Ba2MnOs4Si4 (Cmcm)

The starting structure is that of Ba2MgIr4Ge4 (Cmcm), with Mg replaced by Mn, Ge replaced by Si, and Ir replaced by Os.

Method
VASP relaxed the atoms and the lattice in PBE, with PBE PAW potentials (Si, Mn_pv, Ba_sv_GW, Os), a 520 eV cutoff, Gaussian smearing of 0.1 eV and 5×5×3 k-points along the computed cell's own vectors. The spins are collinear and spin–orbit coupling is left out, so no moment has an orbital part. An atom's moment is the part within a sphere round it, so the atoms' moments needn't add up to the cell's. In a test, such moments on V to Ni lay typically 0.2 to 0.4 μB from measured ordered moments. In a test, a search of spin orders like the one below ended with antiparallel spins for three in four known antiferromagnets, and with parallel ones for seven in eight ferromagnets.

Computing times, on virtual CPUs of a shared server
Method | k-points | Work | Runs | Total CPU time
PBE (VASP) | 5×5×3 | 1 cell of 22 atoms, relaxed | 4 | 6.2 h
A total includes any relaxation, mostly from another method's geometry, and further runs for band edges, spin states, other properties or references, whose cells and meshes can differ.

The PBE formation energy is against the pure elements, each relaxed by the same method, and has no fitted corrections. In a test on known compounds, such values lay typically 0.05 eV per atom from measured enthalpies, and over 0.18 in one case of ten. It doesn't show whether the crystal is stable against other compounds.

Structure
The crystal is orthorhombic, Cmcm (No. 63), with a = 11.044 Å, b = 6.982 Å, c = 11.241 Å. These and the sites are of the conventional cell, and the computed one has 22 atoms.

Element | Site | Position | Spin moment in PBE (μB)
Si | 8g | 0.3238, 0.1846, 1/4 | 0.00
Si | 8f | 0, 0.2906, 0.0838 | 0.00
Mn | 4c | 0, 0.0228, 3/4 | 3.84
Ba | 8e | 0.2111, 0, 0 | −0.01
Os | 8g | 0.1297, 0.3377, 1/4 | 0.02
Os | 8f | 0, 0.6352, 0.1215 | −0.02

Results
Property | Method and value
Net spin moment of the 22-atom cell | PBE gives 7.90 μB
Formation energy | PBE gives −0.279 eV/atom
Volume | PBE gives 19.70 Å³ per atom

In PBE the state given has parallel spins, and no gap or one of under 0.1 eV. Its spins started with sizes of 4 μB on Mn. The crystal was first relaxed from a start with parallel spins, and one other pattern of signs was then tried at that geometry. The first state is the one given. The other had antiparallel spins that cancel, and lay 16 meV per atom of Mn above it. An order that wasn't tried may lie lower. The relaxation kept the symmetry of the atoms and their starting spins. Any distortions of under 0.02 Å were then averaged out.